Hg2TeO4 (P2/c)

This crystal was built from Hg2SO4 (P2/c) by replacing S by Te.

Method
VASP relaxed the cell in r2SCAN+D3(BJ), with PBE PAW potentials (O, Te, Hg), a 520 eV cutoff, Gaussian smearing of 0.02 eV. That geometry also served for the hybrid HSE06@PBE (GPAW). A copy was also relaxed with rev-vdW-DF2 (VASP).

Computing times, on virtual CPUs of a shared Intel Xeon server
Method | k-points | One run
r2SCAN+D3(BJ) (VASP) | 3×5×3 | not given
r2SCAN+D3(BJ) (GPAW) | 3×5×3 | 16 min on 8 CPUs
rev-vdW-DF2 (VASP) | 3×5×3 | not given
HSE06@PBE (GPAW) | 2×3×2 | 3.1 min on 6 CPUs
One run is the wall time to compute the 14-atom cell from scratch, at fixed geometry with those k-points, plus any analysis of its bands, orbitals and charges, which differs between methods.

Spin-orbit coupling is left out of the properties listed below, though the crystal holds Hg and Te.

Structure
The crystal is monoclinic (P2/c). Its primitive cell in POSCAR format:
Hg2TeO4
1.0
6.5368 0 0.1679
0 4.9432 0
-0.1562 0 8.1175
O Te Hg
8 2 4
Direct
0.4987 0.2382 0.4252
0.5013 0.2382 0.0748
0.5013 0.7618 0.5748
0.4987 0.7618 0.9252
0.2616 0.6669 0.2499
0.7384 0.6669 0.2501
0.2616 0.3331 0.7499
0.7384 0.3331 0.7501
0.5 0.5202 0.75
0.5 0.4798 0.25
0.8064 0.9623 0.509
0.1936 0.9623 0.991
0.1936 0.0377 0.491
0.8064 0.0377 0.009

Te has 4 O at 1.81 to 1.86 Å.

Stability
At 0 K, the machine-learned potential MACE-MPA-0+D3(BJ) finds a vibration that is very soft or unstable.

Properties
Property | r2SCAN+D3(BJ) | HSE06@PBE | rev-vdW-DF2
Band gap (eV) | 0.77 | 1.28 | 0.29
Formation energy (eV/atom) | −0.660 | n/a | −0.622
Volume per atom (Å³) | 18.74 | n/a | 19.17
Harmonic-mean electron mass (m_e) | 0.224 | n/a | n/a
Harmonic-mean hole mass (m_e) | 0.74 | n/a | n/a

In r2SCAN+D3(BJ) the gap is indirect; the valence edge is mainly O p and Hg s.